Relaxed structures: W3MoO12

A uniaxial stress strained W3MoO12 along [010]. Positive strain is tensile. Indices refer to the conventional cell of the ordered crystal (Pmm2). On the tetragonal axes of the simpler crystal in which Mo and W aren't told apart, [010] is of the type <100>. The atoms and the rest of the lattice relaxed, so that the only stress is the imposed one.

W3MoO12 (Pmm2), -3% uniaxial strain along [010], relaxed in PBEsol:
{"group": "Pmm2", "cell": {"a": 5.383, "b": 10.285, "c": 3.984}, "sites": [["Mo", "1b", 0, 0.5, 0.08], ["O", "1a", 0, 0, 0.511], ["O", "1b", 0, 0.5, 0.5095], ["O", "2h", 0.5, 0.251, 0.4876], ["O", "4i", 0.2492, 0.3756, 0.0005], ["O", "4i", 0.2501, 0.1253, 0.9994], ["W", "1a", 0, 0, 0.0725], ["W", "2h", 0.5, 0.2508, 0.9262]]}

W3MoO12 (Pmm2), -1.5% uniaxial strain along [010], relaxed in PBEsol:
{"group": "Pmm2", "cell": {"a": 5.343, "b": 10.444, "c": 3.969}, "sites": [["Mo", "1b", 0, 0.5, 0.0771], ["O", "1a", 0, 0, 0.5101], ["O", "1b", 0, 0.5, 0.5085], ["O", "2h", 0.5, 0.2509, 0.4884], ["O", "4i", 0.2493, 0.3755, 0.0004], ["O", "4i", 0.2501, 0.1253, 0.9994], ["W", "1a", 0, 0, 0.0694], ["W", "2h", 0.5, 0.2507, 0.9294]]}

W3MoO12 (Pmm2), +1.5% uniaxial strain along [010], relaxed in PBEsol:
{"group": "Pmm2", "cell": {"a": 5.263, "b": 10.762, "c": 3.942}, "sites": [["Mo", "1b", 0, 0.5, 0.0712], ["O", "1a", 0, 0, 0.5081], ["O", "1b", 0, 0.5, 0.5064], ["O", "2h", 0.5, 0.2507, 0.4904], ["O", "4i", 0.2495, 0.3755, 0.0003], ["O", "4i", 0.25, 0.1252, 0.9994], ["W", "1a", 0, 0, 0.063], ["W", "2h", 0.5, 0.2506, 0.9357]]}

W3MoO12 (Pmm2), +3% uniaxial strain along [010], relaxed in PBEsol:
{"group": "Pmm2", "cell": {"a": 5.223, "b": 10.921, "c": 3.929}, "sites": [["Mo", "1b", 0, 0.5, 0.0682], ["O", "1a", 0, 0, 0.5071], ["O", "1b", 0, 0.5, 0.5053], ["O", "2h", 0.5, 0.2506, 0.4915], ["O", "4i", 0.2495, 0.3755, 0.0003], ["O", "4i", 0.25, 0.1252, 0.9994], ["W", "1a", 0, 0, 0.0597], ["W", "2h", 0.5, 0.2505, 0.939]]}

W3MoO12 (Pmm2), +3% uniaxial strain along [010], other dimensions held, relaxed in PBEsol:
{"group": "Pmm2", "cell": {"a": 5.303, "b": 10.921, "c": 3.955}, "sites": [["Mo", "1b", 0, 0.5, 0.0656], ["O", "1a", 0, 0, 0.5023], ["O", "1b", 0, 0.5, 0.4997], ["O", "2h", 0.5, 0.2505, 0.4965], ["O", "4i", 0.2497, 0.3753, 0.0003], ["O", "4i", 0.25, 0.1252, 0.9995], ["W", "1a", 0, 0, 0.058], ["W", "2h", 0.5, 0.2504, 0.941]]}
